Computed properties of SrZnHgAl2 (Cmcm)

This crystal was derived from SrZn2Al2 (I4/mmm) by replacing 50% of the Zn by Hg in an ordered pattern.

The geometry is from r2SCAN (our DFT code, 500 eV cutoff) under symmetry constraints. Values from PBEsol (our DFT code) and the machine-learned potential PET-OMAD-S follow a separate relaxation.

Computing times, on virtual CPUs of a shared AMD EPYC server
Method | k-points | One run
r2SCAN (our DFT code) | 5×5×5 | 56 s on 1 CPU
r2SCAN (VASP) | 5×5×5 | not given
PBEsol (our DFT code) | 5×5×5 | 33 s on 1 CPU
SCAN (VASP) | 5×5×5 | not given
MS-B86bl (VASP) | 5×5×5 | not given
HSE06 (our DFT code) | 5×5×5 | 58 s on 4 CPUs
PET-OMAD-S | n/a | under 1 s on 1 CPU
One run is the wall time to compute the 10-atom cell from scratch, at fixed geometry with those k-points, plus any analysis of its bands, orbitals and charges, which differs between methods.

The density of states is a broadened average over interpolated bands, and can be 20% or more from the value at the Fermi level itself.

Property | Method and value
Formation energy (eV/atom) | r2SCAN gives −0.355, PBEsol gives −0.344, PET-OMAD-S gives −0.338
Volume per atom (Å³) | r2SCAN gives 21.82, PBEsol gives 21.39, PET-OMAD-S gives 21.36
Bulk modulus (GPa) | PBEsol gives 63, PET-OMAD-S gives 58
Density of states within 0.4 eV of E_F (states/eV per atom) | r2SCAN gives 0.34, PBEsol gives 0.37

It has no band gap in r2SCAN. It has none in HSE06 either. Local-orbital BLYP in the program SIESTA disagrees on the volume per atom, giving 23.59 Å³.

At 0 K, r2SCAN finds no imaginary vibration at the zone centre. Its r2SCAN energy of mixing from SrZn2Al2 and SrHg2Al2 in the I4/mmm structure is −11 meV/atom.

The crystal is orthorhombic (Cmcm). Its primitive cell in POSCAR format:
SrZnHgAl2
1.0
-4.3184 4.3184 0
-4.3668 -4.3668 0
2.1834 2.1834 5.785
Al Hg Zn Sr
4 2 2 2
Direct
0.75 0.5195 0.5
0.25 0.9805 0.5
0.75 0.9805 0.5
0.25 0.5195 0.5
0 0.3847 0.7694
0.5 0.1153 0.2306
0.5 0.8839 0.7678
0 0.6161 0.2322
0 0.0025 0.005
0.5 0.4975 0.995